Crystal record: Sr2La2Cr4O11 (Cmmm)

The starting structure is that of Ba2Nd2Fe4O11 (Cmmm), with Fe replaced by Cr, Ba replaced by Sr, and Nd replaced by La.

Method
VASP relaxed the atoms and the lattice in PBE+U, with PBE PAW potentials (O, Cr_pv, Sr_sv, La), a 520 eV cutoff, Gaussian smearing of 0.05 eV, U = 3.7 eV on Cr d and 3×3×6 k-points along the computed cell's own vectors. r2SCAN was run once at that geometry, with no U, from the same starting spins. Its potential for Cr has the 3p shell in the core. The spins are collinear and spin–orbit coupling is left out, so no moment has an orbital part. An atom's moment is the part within a sphere round it, so the atoms' moments needn't add up to the cell's. In a test, such moments on V to Ni lay typically 0.2 to 0.4 μB from measured ordered moments. In a test, a search of spin orders like the one below ended with antiparallel spins for three in four known antiferromagnets, and with parallel ones for seven in eight ferromagnets.

Computing times, on virtual CPUs of a shared server
Method | k-points | Work | Runs | Total CPU time
PBE+U (VASP) | 3×3×6 | 1 cell of 19 atoms, relaxed | 6 | 1.7 h
r2SCAN (VASP) | 3×3×6 | 1 cell of 19 atoms, fixed geometry | 1 | 37 min
A total includes any relaxation, mostly from another method's geometry, and further runs for band edges, spin states, other properties or references, whose cells and meshes can differ.

The PBE+U formation energy is against the pure elements, each relaxed by the same method but with no U on Cr. It includes the fitted corrections of Wang et al. (2021) that the Materials Project uses: −0.687 eV for each O and −1.999 eV for each Cr. In a test on known compounds, such values lay typically 0.05 eV per atom from measured enthalpies, and over 0.18 in one case of ten. It doesn't show whether the crystal is stable against other compounds.

Results
Property | Method and value
Net spin moment of the 19-atom cell | PBE+U gives 0.00 μB, r2SCAN gives 0.01 μB
Formation energy | PBE+U gives −2.909 eV/atom
Volume | PBE+U gives 12.82 Å³ per atom

In PBE+U the state given has antiparallel spins that cancel, and a gap at the computed k-points. Its spins started with sizes of 4 μB on Cr. The crystal was first relaxed from a start with parallel spins, and two other patterns of signs were then tried at that geometry. The lower lay 42 meV per atom of Cr below the first state, so it was relaxed in its turn and is the one given. The first had parallel spins, with a net moment of 12.00 μB for this cell. An order that wasn't tried may lie lower. The relaxation kept the symmetry of the atoms and their starting spins. Any distortions of under 0.02 Å were then averaged out.

Structure
The crystal is orthorhombic (Cmmm). Its 19-atom cell in JSON:
{"lattice_angstrom": [[3.9753, -7.7976, 0.0], [3.9753, 7.7976, 0.0], [0.0, 0.0, 3.9299]], "species": ["O", "O", "O", "O", "O", "O", "O", "O", "O", "O", "O", "Cr", "Cr", "Cr", "Cr", "Sr", "Sr", "La", "La"], "fractional": [[0.866, 0.6433, 0.0], [0.3567, 0.134, 0.0], [0.134, 0.3567, 0.0], [0.6433, 0.866, 0.0], [0.0974, 0.9026, 0.5], [0.9026, 0.0974, 0.5], [0.3801, 0.6199, 0.5], [0.6199, 0.3801, 0.5], [0.2475, 0.7525, 0.0], [0.7525, 0.2475, 0.0], [0.5, 0.5, 0.0], [0.1265, 0.8735, 0.0], [0.8735, 0.1265, 0.0], [0.3741, 0.6259, 0.0], [0.6259, 0.3741, 0.0], [0.0, 0.5, 0.5], [0.5, 0.0, 0.5], [0.7272, 0.7272, 0.5], [0.2728, 0.2728, 0.5]]}

Spin moments in μB, in the same order of atoms:
PBE+U: 0.00 0.00 0.00 0.00 −0.02 −0.02 −0.01 −0.01 −0.01 −0.01 −0.01 2.87 2.87 −2.83 −2.83 0.00 0.00 0.00 0.00
r2SCAN: 0.01 0.01 0.01 0.01 0.00 0.00 −0.03 −0.03 0.00 0.00 −0.03 2.77 2.77 −2.74 −2.74 0.00 0.00 0.00 0.00